Relaxed structures: PbBi2S2Te2

In PbBi2S2Te2, every Bi atom was replaced by As or Sb. Each began in the structure of PbBi2S2Te2, and the atoms and the lattice relaxed within its symmetry.

PbBi2S2Te2 (R-3m), relaxed in rVV10 (our DFT code):
{"group": "R-3m", "cell": {"a": 4.317, "c": 40.675}, "sites": [["Bi", "6c", 0, 0, 0.419], ["Pb", "3a", 0, 0, 0], ["S", "6c", 0, 0, 0.2913], ["Te", "6c", 0, 0, 0.1301]]}

PbBi2S2Te2 (R-3m), relaxed in r2SCAN+rVV10+SOC (our DFT code):
{"group": "R-3m", "cell": {"a": 4.249, "c": 40.442}, "sites": [["Bi", "6c", 0, 0, 0.4182], ["Pb", "3a", 0, 0, 0], ["S", "6c", 0, 0, 0.292], ["Te", "6c", 0, 0, 0.1291]]}

PbBi2S2Te2 (R-3m), relaxed in LDA (SIESTA):
{"group": "R-3m", "cell": {"a": 4.222, "c": 39.266}, "sites": [["Bi", "6c", 0, 0, 0.4193], ["Pb", "3a", 0, 0, 0], ["S", "6c", 0, 0, 0.2911], ["Te", "6c", 0, 0, 0.1317]]}

PbAs2S2Te2 (R-3m), relaxed in LDA (SIESTA):
{"group": "R-3m", "cell": {"a": 3.974, "c": 38.164}, "sites": [["As", "6c", 0, 0, 0.4196], ["Pb", "3a", 0, 0, 0], ["S", "6c", 0, 0, 0.2869], ["Te", "6c", 0, 0, 0.1284]]}

PbSb2S2Te2 (R-3m), relaxed in r2SCAN+rVV10+SOC (our DFT code):
{"group": "R-3m", "cell": {"a": 4.168, "c": 40.227}, "sites": [["Pb", "3a", 0, 0, 0], ["S", "6c", 0, 0, 0.2907], ["Sb", "6c", 0, 0, 0.4175], ["Te", "6c", 0, 0, 0.1273]]}

PbSb2S2Te2 (R-3m), relaxed in LDA (SIESTA):
{"group": "R-3m", "cell": {"a": 4.152, "c": 38.883}, "sites": [["Pb", "3a", 0, 0, 0], ["S", "6c", 0, 0, 0.2899], ["Sb", "6c", 0, 0, 0.4192], ["Te", "6c", 0, 0, 0.1309]]}
